Relaxed structures: Nb3In

In Nb3In, one In atom in 8 was replaced by Hf, Ta or Re. All runs used one cell of 32 atoms, in which the atoms and the lattice relaxed.

Nb3In (Pm-3n), relaxed in HSE12:
{"group": "Pm-3n", "cell": {"a": 5.283}, "sites": [["In", "2a", 0, 0, 0], ["Nb", "6c", 0, 0.5, 0.25]]}

Hf substituting for In in Nb3In (Pm-3n), 1 in 8, relaxed in r2SCAN:
{"group": "Im-3", "cell": {"a": 10.62}, "sites": [["Hf", "2a", 0, 0, 0], ["In", "6b", 0, 0, 0.5], ["In", "8c", 0.25, 0.25, 0.25], ["Nb", "24g", 0, 0.1226, 0.2513], ["Nb", "24g", 0, 0.3759, 0.2501]]}

Hf substituting for In in Nb3In (Pm-3n), 1 in 8, relaxed in PBEsol:
{"group": "Im-3", "cell": {"a": 10.527}, "sites": [["Hf", "2a", 0, 0, 0], ["In", "6b", 0, 0, 0.5], ["In", "8c", 0.25, 0.25, 0.25], ["Nb", "24g", 0, 0.1227, 0.2512], ["Nb", "24g", 0, 0.3761, 0.2499]]}

Hf substituting for In in Nb3In (Pm-3n), 1 in 8, relaxed in HSE06:
{"group": "Im-3", "cell": {"a": 10.581}, "sites": [["Hf", "2a", 0, 0, 0], ["In", "6b", 0, 0, 0.5], ["In", "8c", 0.25, 0.25, 0.25], ["Nb", "24g", 0, 0.1208, 0.2528], ["Nb", "24g", 0, 0.3749, 0.2506]]}

Hf substituting for In in Nb3In (Pm-3n), 1 in 8, relaxed in HSE12:
{"group": "Im-3", "cell": {"a": 10.571}, "sites": [["Hf", "2a", 0, 0, 0], ["In", "6b", 0, 0, 0.5], ["In", "8c", 0.25, 0.25, 0.25], ["Nb", "24g", 0, 0.1199, 0.2534], ["Nb", "24g", 0, 0.3742, 0.2508]]}

Ta substituting for In in Nb3In (Pm-3n), 1 in 8, relaxed in r2SCAN:
{"group": "Im-3", "cell": {"a": 10.603}, "sites": [["In", "6b", 0, 0, 0.5], ["In", "8c", 0.25, 0.25, 0.25], ["Nb", "24g", 0, 0.1218, 0.2482], ["Nb", "24g", 0, 0.3755, 0.2497], ["Ta", "2a", 0, 0, 0]]}

Ta substituting for In in Nb3In (Pm-3n), 1 in 8, relaxed in PBEsol:
{"group": "Im-3", "cell": {"a": 10.511}, "sites": [["In", "6b", 0, 0, 0.5], ["In", "8c", 0.25, 0.25, 0.25], ["Nb", "24g", 0, 0.1221, 0.2481], ["Nb", "24g", 0, 0.3759, 0.2496], ["Ta", "2a", 0, 0, 0]]}

Ta substituting for In in Nb3In (Pm-3n), 1 in 8, relaxed in HSE06:
{"group": "Im-3", "cell": {"a": 10.562}, "sites": [["In", "6b", 0, 0, 0.5], ["In", "8c", 0.25, 0.25, 0.25], ["Nb", "24g", 0, 0.1203, 0.249], ["Nb", "24g", 0, 0.3745, 0.2505], ["Ta", "2a", 0, 0, 0]]}

Ta substituting for In in Nb3In (Pm-3n), 1 in 8, relaxed in HSE12:
{"group": "Im-3", "cell": {"a": 10.551}, "sites": [["In", "6b", 0, 0, 0.5], ["In", "8c", 0.25, 0.25, 0.25], ["Nb", "24g", 0, 0.1193, 0.2496], ["Nb", "24g", 0, 0.3736, 0.2511], ["Ta", "2a", 0, 0, 0]]}

Re substituting for In in Nb3In (Pm-3n), 1 in 8, relaxed in r2SCAN:
{"group": "Im-3", "cell": {"a": 10.578}, "sites": [["In", "6b", 0, 0, 0.5], ["In", "8c", 0.25, 0.25, 0.25], ["Nb", "24g", 0, 0.1208, 0.2449], ["Nb", "24g", 0, 0.3743, 0.2491], ["Re", "2a", 0, 0, 0]]}

Re substituting for In in Nb3In (Pm-3n), 1 in 8, relaxed in PBEsol:
{"group": "Im-3", "cell": {"a": 10.488}, "sites": [["In", "6b", 0, 0, 0.5], ["In", "8c", 0.25, 0.25, 0.25], ["Nb", "24g", 0, 0.1212, 0.2447], ["Nb", "24g", 0, 0.3749, 0.249], ["Re", "2a", 0, 0, 0]]}

Re substituting for In in Nb3In (Pm-3n), 1 in 8, relaxed in HSE06:
{"group": "Im-3", "cell": {"a": 10.538}, "sites": [["In", "6b", 0, 0, 0.5], ["In", "8c", 0.25, 0.25, 0.25], ["Nb", "24g", 0, 0.1194, 0.2455], ["Nb", "24g", 0, 0.3728, 0.2495], ["Re", "2a", 0, 0, 0]]}

Re substituting for In in Nb3In (Pm-3n), 1 in 8, relaxed in HSE12:
{"group": "Im-3", "cell": {"a": 10.53}, "sites": [["In", "6b", 0, 0, 0.5], ["In", "8c", 0.25, 0.25, 0.25], ["Nb", "24g", 0, 0.1187, 0.2459], ["Nb", "24g", 0, 0.372, 0.2498], ["Re", "2a", 0, 0, 0]]}
